Trigonal BaCaPdCd from first principles

BaCaPdCd was built from BaMgPdZn (R3m) by replacing Zn by Cd, then replacing Mg by Ca.

Our DFT code relaxed the cell in r2SCAN, with our DFT code's soft PAW datasets, plane waves to 500 eV, Gaussian smearing of 0.1 eV. A copy was also relaxed with the hybrid HSE06 (our DFT code) and PBEsol (our DFT code).

Computing times, on virtual CPUs of a shared AMD EPYC server
Method | k-points | One run
r2SCAN (our DFT code) | 10×10×7 | 2.9 min on 1 CPU
PBEsol (our DFT code) | 10×10×7 | 84 s on 1 CPU
HSE06 (our DFT code) | 8×8×6 | 66 s on 6 CPUs
RPA@r2SCAN (VASP) | n/a | not given
One run is the wall time to compute the 4-atom cell from scratch, at fixed geometry with those k-points, plus any analysis of its bands, orbitals and charges, which differs between methods. The RPA's time for a cell covers about twenty starts of its program, on the primitive cell and several k-meshes, which count as one run.

HSE06 tends to make a metal's bands too wide and its moments too large, so a GGA is often nearer to measurement. The density of states is a broadened average over interpolated bands, and can be 20% or more from the value at the Fermi level itself.

The crystal is trigonal (R3m). Its primitive cell in JSON:
{"lattice_angstrom": [[-5.0886, 0.0, 0.0002], [-2.5443, 4.4068, 0.0002], [2.5441, -1.4688, -5.7538]], "species": ["Ca", "Cd", "Pd", "Ba"], "fractional": [[0.479, 0.479, 0.4371], [0.2066, 0.2066, 0.6199], [0.8149, 0.8149, 0.4446], [0.9951, 0.9951, 0.9852]]}

At 0 K, r2SCAN finds no imaginary vibration at the zone centre, though HSE06 finds almost no stiffness against one strain. The RPA's numerical error is about 5 meV per atom in a crystal with a clear gap and 15 in one without, or at times three times that, so it doesn't resolve smaller differences. In RPA@r2SCAN (VASP), at the r2SCAN geometry, this crystal's formation energy from the elements is −0.363 eV/atom.

Property | r2SCAN | HSE06 | PBEsol
Formation energy (eV/atom) | −0.416 | −0.447 | −0.374
Volume per atom (Å³) | 32.26 | 33.15 | 30.66
Bulk modulus (GPa) | n/a | n/a | 27
Density of states at E_F (states/eV per atom) | 0.65 | 0.57 | 0.67
Shear modulus (GPa) | n/a | n/a | 6
Debye temperature from elasticity (K) | n/a | n/a | 113

It has no band gap in r2SCAN. It has none in HSE06 either. GAM in the program VASP has no result, as it relaxes the crystal to another structure.